Relaxed structures: TiNiGeSi

Shear strain was applied to TiNiGeSi between [001] and [100]. The strain is the decrease of the right angle between them, in hundredths of a radian. Indices refer to the conventional cell of the ordered crystal (Pmn21). Only the atoms relaxed in the strained cells.

TiNiGeSi (Pmn21), +2.25% shear strain between [001] and [100], relaxed in PBE (VASP):
{"group": "Pc", "cell": {"a": 3.873, "b": 5.661, "c": 6.332, "beta": 126.41}, "sites": [["Ge", "2a", 0.3492, 0.2004, 0.85], ["Ni", "2a", 0.6449, 0.3995, 0.6445], ["Si", "2a", 0.1497, 0.3662, 0.1494], ["Ti", "2a", 0.8563, 0.1111, 0.356]]}

TiNiGeSi (Pmn21), +4.5% shear strain between [001] and [100], relaxed in PBE (VASP):
{"group": "Pc", "cell": {"a": 3.874, "b": 5.661, "c": 6.262, "beta": 125.59}, "sites": [["Ge", "2a", 0.3484, 0.2008, 0.85], ["Ni", "2a", 0.6446, 0.3999, 0.6437], ["Si", "2a", 0.1504, 0.366, 0.15], ["Ti", "2a", 0.8567, 0.1106, 0.3563]]}

TiNiGeSi (Pmn21), +6.75% shear strain between [001] and [100], relaxed in PBE (VASP):
{"group": "Pc", "cell": {"a": 3.875, "b": 5.661, "c": 6.193, "beta": 124.76}, "sites": [["Ge", "2a", 0.3477, 0.201, 0.85], ["Ni", "2a", 0.6441, 0.4005, 0.6426], ["Si", "2a", 0.1511, 0.3659, 0.1507], ["Ti", "2a", 0.8571, 0.1101, 0.3566]]}
